Relaxed structures: ZnGaAlS4

In ZnGaAlS4, one Zn atom in 5 was replaced by Au, Hg or Tl. All runs used one cell of 35 atoms, in which the atoms and the lattice relaxed.

ZnGaAlS4 (I-4), relaxed in r2SCAN+D3(BJ)-ATM:
{"group": "I-4", "cell": {"a": 5.279, "c": 10.346}, "sites": [["Al", "2b", 0, 0, 0.5], ["Ga", "2c", 0, 0.5, 0.25], ["S", "8g", 0.2389, 0.7512, 0.6292], ["Zn", "2a", 0, 0, 0]]}

Au substituting for Zn in ZnGaAlS4 (I-4), 1 in 5, spin-polarized, relaxed in HSE06:
{"group": "I-4", "cell": {"a": 12.084, "c": 10.276}, "sites": [["Al", "2b", 0, 0, 0.5], ["Al", "8g", 0.1017, 0.3064, 0.0023], ["Au", "2a", 0, 0, 0], ["Ga", "2d", 0, 0.5, 0.75], ["Ga", "8g", 0.1009, 0.8011, 0.2471], ["S", "8g", 0.0464, 0.651, 0.1288], ["S", "8g", 0.0475, 0.144, 0.3699], ["S", "8g", 0.0502, 0.6498, 0.6276], ["S", "8g", 0.0533, 0.1637, 0.8743], ["S", "8g", 0.2453, 0.2529, 0.1282], ["Zn", "8g", 0.1021, 0.2979, 0.4978]]}

Au substituting for Zn in ZnGaAlS4 (I-4), 1 in 5, spin-polarized, relaxed in PBEsol:
{"group": "I-4", "cell": {"a": 11.877, "c": 10.232}, "sites": [["Al", "2b", 0, 0, 0.5], ["Al", "8g", 0.1011, 0.3059, 0.0008], ["Au", "2a", 0, 0, 0], ["Ga", "2d", 0, 0.5, 0.75], ["Ga", "8g", 0.1015, 0.801, 0.248], ["S", "8g", 0.0468, 0.6468, 0.1308], ["S", "8g", 0.0479, 0.164, 0.8692], ["S", "8g", 0.0496, 0.6547, 0.6304], ["S", "8g", 0.0518, 0.1444, 0.3677], ["S", "8g", 0.2444, 0.2476, 0.1295], ["Zn", "8g", 0.1025, 0.2978, 0.4978]]}

Au substituting for Zn in ZnGaAlS4 (I-4), 1 in 5, spin-polarized, relaxed in r2SCAN:
{"group": "I-4", "cell": {"a": 12.015, "c": 10.267}, "sites": [["Al", "2b", 0, 0, 0.5], ["Al", "8g", 0.1014, 0.3063, 0.0016], ["Au", "2a", 0, 0, 0], ["Ga", "2d", 0, 0.5, 0.75], ["Ga", "8g", 0.1013, 0.8009, 0.2477], ["S", "8g", 0.0469, 0.65, 0.129], ["S", "8g", 0.0485, 0.1445, 0.3695], ["S", "8g", 0.0494, 0.651, 0.6279], ["S", "8g", 0.0518, 0.1642, 0.8719], ["S", "8g", 0.2451, 0.2514, 0.1279], ["Zn", "8g", 0.1024, 0.2979, 0.4976]]}

Au substituting for Zn in ZnGaAlS4 (I-4), 1 in 5, spin-polarized, relaxed in r2SCAN+D3(BJ)-ATM:
{"group": "I-4", "cell": {"a": 11.945, "c": 10.223}, "sites": [["Al", "2b", 0, 0, 0.5], ["Al", "8g", 0.1013, 0.3063, 0.0015], ["Au", "2a", 0, 0, 0], ["Ga", "2d", 0, 0.5, 0.75], ["Ga", "8g", 0.1014, 0.8011, 0.2477], ["S", "8g", 0.0467, 0.649, 0.1298], ["S", "8g", 0.0496, 0.6522, 0.6286], ["S", "8g", 0.0497, 0.1441, 0.3687], ["S", "8g", 0.0504, 0.1647, 0.8708], ["S", "8g", 0.2447, 0.2501, 0.1286], ["Zn", "8g", 0.1025, 0.2978, 0.4975]]}

Hg substituting for Zn in ZnGaAlS4 (I-4), 1 in 5, relaxed in HSE06:
{"group": "I-4", "cell": {"a": 12.033, "c": 10.411}, "sites": [["Al", "2b", 0, 0, 0.5], ["Al", "8g", 0.0995, 0.3029, 0.9978], ["Ga", "2d", 0, 0.5, 0.75], ["Ga", "8g", 0.1022, 0.7986, 0.2522], ["Hg", "2a", 0, 0, 0], ["S", "8g", 0.0462, 0.6528, 0.1272], ["S", "8g", 0.047, 0.1455, 0.3724], ["S", "8g", 0.0511, 0.6486, 0.6267], ["S", "8g", 0.0517, 0.1653, 0.8609], ["S", "8g", 0.2425, 0.2507, 0.125], ["Zn", "8g", 0.1021, 0.2992, 0.4989]]}

Hg substituting for Zn in ZnGaAlS4 (I-4), 1 in 5, relaxed in PBEsol:
{"group": "I-4", "cell": {"a": 11.844, "c": 10.354}, "sites": [["Al", "2b", 0, 0, 0.5], ["Al", "8g", 0.0992, 0.3027, 0.9978], ["Ga", "2d", 0, 0.5, 0.75], ["Ga", "8g", 0.1026, 0.7986, 0.2525], ["Hg", "2a", 0, 0, 0], ["S", "8g", 0.0464, 0.6484, 0.1299], ["S", "8g", 0.047, 0.166, 0.8575], ["S", "8g", 0.0509, 0.6529, 0.6286], ["S", "8g", 0.0512, 0.1457, 0.3701], ["S", "8g", 0.2424, 0.2459, 0.1269], ["Zn", "8g", 0.1022, 0.2992, 0.4987]]}

Hg substituting for Zn in ZnGaAlS4 (I-4), 1 in 5, relaxed in r2SCAN:
{"group": "I-4", "cell": {"a": 11.974, "c": 10.393}, "sites": [["Al", "2b", 0, 0, 0.5], ["Al", "8g", 0.0994, 0.3031, 0.9978], ["Ga", "2d", 0, 0.5, 0.75], ["Ga", "8g", 0.1025, 0.7985, 0.2524], ["Hg", "2a", 0, 0, 0], ["S", "8g", 0.0466, 0.6518, 0.1278], ["S", "8g", 0.0479, 0.1459, 0.372], ["S", "8g", 0.0505, 0.6496, 0.6267], ["S", "8g", 0.0506, 0.1661, 0.8594], ["S", "8g", 0.2426, 0.2494, 0.1251], ["Zn", "8g", 0.1023, 0.2991, 0.4987]]}

Hg substituting for Zn in ZnGaAlS4 (I-4), 1 in 5, relaxed in r2SCAN+D3(BJ)-ATM:
{"group": "I-4", "cell": {"a": 11.902, "c": 10.354}, "sites": [["Al", "2b", 0, 0, 0.5], ["Al", "8g", 0.0993, 0.303, 0.9979], ["Ga", "2d", 0, 0.5, 0.75], ["Ga", "8g", 0.1026, 0.7985, 0.2525], ["Hg", "2a", 0, 0, 0], ["S", "8g", 0.0464, 0.6505, 0.1286], ["S", "8g", 0.0491, 0.1456, 0.3712], ["S", "8g", 0.0494, 0.1663, 0.8586], ["S", "8g", 0.0508, 0.6507, 0.6274], ["S", "8g", 0.2423, 0.2481, 0.1259], ["Zn", "8g", 0.1023, 0.2991, 0.4987]]}

Tl substituting for Zn in ZnGaAlS4 (I-4), 1 in 5, spin-polarized, relaxed in HSE06:
{"group": "I-4", "cell": {"a": 12.151, "c": 10.4}, "sites": [["Al", "2b", 0, 0, 0.5], ["Al", "8g", 0.0988, 0.3061, 0.9953], ["Ga", "2d", 0, 0.5, 0.75], ["Ga", "8g", 0.1047, 0.7973, 0.2545], ["S", "8g", 0.0442, 0.1458, 0.3729], ["S", "8g", 0.0471, 0.6474, 0.6249], ["S", "8g", 0.0471, 0.6552, 0.1265], ["S", "8g", 0.0542, 0.1752, 0.8509], ["S", "8g", 0.2397, 0.2514, 0.1214], ["Tl", "2a", 0, 0, 0], ["Zn", "8g", 0.1043, 0.2984, 0.4976]]}

Tl substituting for Zn in ZnGaAlS4 (I-4), 1 in 5, spin-polarized, relaxed in PBEsol:
{"group": "I-4", "cell": {"a": 11.957, "c": 10.351}, "sites": [["Al", "2b", 0, 0, 0.5], ["Al", "8g", 0.0982, 0.3059, 0.9953], ["Ga", "2d", 0, 0.5, 0.75], ["Ga", "8g", 0.1053, 0.7972, 0.2549], ["S", "8g", 0.0468, 0.6515, 0.6266], ["S", "8g", 0.0474, 0.6508, 0.1294], ["S", "8g", 0.0482, 0.1461, 0.3706], ["S", "8g", 0.0496, 0.1762, 0.8471], ["S", "8g", 0.2395, 0.2463, 0.1231], ["Tl", "2a", 0, 0, 0], ["Zn", "8g", 0.1046, 0.2985, 0.4973]]}

Tl substituting for Zn in ZnGaAlS4 (I-4), 1 in 5, spin-polarized, relaxed in r2SCAN:
{"group": "I-4", "cell": {"a": 12.089, "c": 10.387}, "sites": [["Al", "2b", 0, 0, 0.5], ["Al", "8g", 0.0986, 0.3062, 0.9953], ["Ga", "2d", 0, 0.5, 0.75], ["Ga", "8g", 0.1051, 0.7972, 0.2548], ["S", "8g", 0.0452, 0.1462, 0.3724], ["S", "8g", 0.0464, 0.6482, 0.6247], ["S", "8g", 0.0475, 0.6542, 0.1273], ["S", "8g", 0.0531, 0.176, 0.8494], ["S", "8g", 0.2398, 0.2498, 0.1214], ["Tl", "2a", 0, 0, 0], ["Zn", "8g", 0.1045, 0.2984, 0.4972]]}

Tl substituting for Zn in ZnGaAlS4 (I-4), 1 in 5, spin-polarized, relaxed in r2SCAN+D3(BJ)-ATM:
{"group": "I-4", "cell": {"a": 12.012, "c": 10.348}, "sites": [["Al", "2b", 0, 0, 0.5], ["Al", "8g", 0.0984, 0.306, 0.9956], ["Ga", "2d", 0, 0.5, 0.75], ["Ga", "8g", 0.1052, 0.7972, 0.2548], ["S", "8g", 0.0463, 0.1459, 0.3716], ["S", "8g", 0.0468, 0.6493, 0.6252], ["S", "8g", 0.0473, 0.6528, 0.1284], ["S", "8g", 0.0519, 0.1762, 0.8486], ["S", "8g", 0.2395, 0.2484, 0.1223], ["Tl", "2a", 0, 0, 0], ["Zn", "8g", 0.1045, 0.2984, 0.4971]]}
